Relaxed structures: Hf2Nb3Te4

Shear strain was applied to Hf2Nb3Te4 between [001] and [010]. The strain is the decrease of the right angle between them, in hundredths of a radian. Indices refer to the conventional cell of the ordered crystal (Cm). On the tetragonal axes of the simpler crystal in which Nb and Hf aren't told apart, [001] is of the type <100> and [010] is of the type <001>. Only the atoms relaxed in the strained cells.

Hf2Nb3Te4 (Cm), relaxed in r2SCAN:
{"group": "Cm", "cell": {"a": 14.771, "b": 3.799, "c": 10.457, "beta": 134.86}, "sites": [["Hf", "2a", 0.1224, 0.5, 0.9366], ["Hf", "2a", 0.3114, 0, 0.6887], ["Nb", "2a", 0.0005, 0, 0.0025], ["Nb", "2a", 0.1792, 0.5, 0.298], ["Nb", "2a", 0.3854, 0, 0.0676], ["Te", "2a", 0.0584, 0, 0.3449], ["Te", "2a", 0.2193, 0.5, 0.7809], ["Te", "2a", 0.284, 0, 0.2262], ["Te", "2a", 0.4394, 0.5, 0.6546]]}

Hf2Nb3Te4 (Cm), +1.2% shear strain between [001] and [010], relaxed in r2SCAN:
9
Lattice="0.0225 3.7997 0 -5.2078 1.8682 -5.2257 -5.2638 -1.9317 5.2314" pbc="T T T"
Nb -5.213 1.868 -5.205
Nb -4.004 3.768 -3.322
Te -5.83 1.869 -2.23
Hf -8.481 1.835 -1.278
Te -2.95 3.802 -0.603
Te -7.534 -0.067 0.649
Nb -1.868 1.901 1.243
Te -4.597 1.869 2.253
Hf -6.528 -0.031 3.289

Hf2Nb3Te4 (Cm), +1.2% shear strain between [001] and [010], relaxed in PBEsol:
9
Lattice="0.0223 3.7133 0 -5.1514 1.8257 -5.1759 -5.2021 -1.8878 5.1768" pbc="T T T"
Nb -5.156 1.826 -5.153
Nb -3.901 3.683 -3.265
Te -5.725 1.827 -2.192
Hf -8.381 1.794 -1.312
Te -2.95 3.716 -0.557
Te -7.413 -0.066 0.601
Nb -1.874 1.858 1.274
Te -4.582 1.825 2.19
Hf -6.495 -0.032 3.241

Hf2Nb3Te4 (Cm), +2.4% shear strain between [001] and [010], relaxed in r2SCAN:
9
Lattice="0.0451 3.7997 0 -5.1965 1.8365 -5.2257 -5.275 -1.9636 5.2314" pbc="T T T"
Nb -5.202 1.837 -5.206
Nb -3.982 3.735 -3.322
Te -5.819 1.838 -2.23
Hf -8.47 1.77 -1.278
Te -2.926 3.804 -0.603
Te -7.535 -0.135 0.65
Nb -1.857 1.902 1.243
Te -4.585 1.838 2.253
Hf -6.527 -0.063 3.289

Hf2Nb3Te4 (Cm), +2.4% shear strain between [001] and [010], relaxed in PBEsol:
9
Lattice="0.0446 3.7133 0 -5.1403 1.7947 -5.1759 -5.2133 -1.9189 5.1768" pbc="T T T"
Nb -5.145 1.796 -5.154
Nb -3.879 3.652 -3.265
Te -5.714 1.797 -2.192
Hf -8.37 1.73 -1.311
Te -2.928 3.719 -0.557
Te -7.413 -0.132 0.602
Nb -1.863 1.859 1.273
Te -4.57 1.793 2.19
Hf -6.494 -0.063 3.242

Hf2Nb3Te4 (Cm), +3.6% shear strain between [001] and [010], relaxed in r2SCAN:
9
Lattice="0.0676 3.7997 0 -5.1852 1.8048 -5.2257 -5.2863 -1.9954 5.2314" pbc="T T T"
Nb -5.19 1.805 -5.206
Nb -3.96 3.703 -3.323
Te -5.808 1.806 -2.23
Hf -8.459 1.705 -1.277
Te -2.904 3.807 -0.604
Te -7.536 -0.202 0.651
Nb -1.845 1.903 1.242
Te -4.573 1.806 2.253
Hf -6.526 -0.094 3.289

Hf2Nb3Te4 (Cm), +3.6% shear strain between [001] and [010], relaxed in PBEsol:
9
Lattice="0.0669 3.7133 0 -5.1291 1.7637 -5.1759 -5.2244 -1.9501 5.1768" pbc="T T T"
Nb -5.134 1.765 -5.154
Nb -3.857 3.621 -3.266
Te -5.704 1.768 -2.192
Hf -8.359 1.667 -1.311
Te -2.905 3.721 -0.558
Te -7.415 -0.198 0.603
Nb -1.851 1.86 1.272
Te -4.558 1.762 2.191
Hf -6.494 -0.095 3.242
